Relaxed structures: Ti2N

In Ti2N, one N atom in 10 was replaced by C, O or P. All runs used one cell of 30 atoms, in which the atoms and the lattice relaxed.

O substituting for N in Ti2N (I41/amd), 1 in 10, relaxed in PBE (Quantum ESPRESSO):
{"group": "I-4", "cell": {"a": 9.274, "c": 8.852}, "sites": [["N", "2a", 0, 0, 0], ["N", "8g", 0.0998, 0.2001, 0.2501], ["N", "8g", 0.1, 0.6999, 0.5002], ["O", "2d", 0, 0.5, 0.75], ["Ti", "4e", 0, 0, 0.2318], ["Ti", "4f", 0, 0.5, 0.5163], ["Ti", "8g", 0.098, 0.2009, 0.0181], ["Ti", "8g", 0.0996, 0.6993, 0.2687], ["Ti", "8g", 0.1006, 0.2005, 0.4818], ["Ti", "8g", 0.1012, 0.7018, 0.7313]]}
